Cubic K2CaMgF6 from first principles

This crystal was derived from KMgF3 (Pm-3m) by replacing 50% of the Mg by Ca in an ordered pattern.

The geometry is from r2SCAN (VASP, 520 eV cutoff) under symmetry constraints. Single-point runs followed with the hybrid HSE06@PBE (GPAW). Values from PBEsol (VASP) and the machine-learned potential PET-MAD-S 1.6 follow a separate relaxation.

Computing times, on virtual CPUs of a shared Intel Xeon server
Method | k-points | One run
r2SCAN (VASP) | 6×6×6 | not given
r2SCAN (GPAW) | 6×6×6 | 2.4 min on 8 CPUs
PBEsol (VASP) | 6×6×6 | not given
TPSS (VASP) | 6×6×6 | not given
HSE06@PBE (GPAW) | 3×3×3 | 2.2 min on 2 CPUs
PET-MAD-S 1.6 | n/a | under 1 s on 1 CPU
One run is the wall time to compute the 10-atom cell from scratch, at fixed geometry with those k-points, plus any analysis of its bands, orbitals and charges, which differs between methods.

data_K2CaMgF6
_symmetry_space_group_name_H-M 'Fm-3m'
_symmetry_Int_Tables_number 225
_cell_length_a 8.373
_cell_length_b 8.373
_cell_length_c 8.373
_cell_angle_alpha 90
_cell_angle_beta 90
_cell_angle_gamma 90
loop_
_atom_site_label
_atom_site_fract_x
_atom_site_fract_y
_atom_site_fract_z
F1 0 0 0.2645
Ca1 0 0 0
Mg1 0 0 0.5
K1 0.25 0.25 0.25

Ca has 6 F at 2.21 Å; Mg has 6 F at 1.97 Å.

Band gap (eV): r2SCAN gives 7.69, HSE06@PBE gives 9.00, PBEsol gives 6.68
Formation energy (eV/atom): r2SCAN gives −3.661, PBEsol gives −3.387, PET-MAD-S 1.6 gives −3.662
Volume per atom (Å³): r2SCAN gives 14.67, PBEsol gives 14.69, PET-MAD-S 1.6 gives 14.66
Mean static permittivity: PBEsol gives 12.4
Bulk modulus (GPa): PBEsol gives 63, PET-MAD-S 1.6 gives 64
Harmonic-mean electron mass (m_e): r2SCAN gives 0.538, PBEsol gives 0.532
Mean electronic permittivity: PBEsol gives 2.10
Shear modulus (GPa): PBEsol gives 33, PET-MAD-S 1.6 gives 32

In r2SCAN the gap is direct in this ordered cell; the valence edge is mainly F p; the conduction edge is mainly F s and K s.

At 0 K, PBEsol finds it unstable, with imaginary vibration at the zone centre (down to 62i cm⁻¹).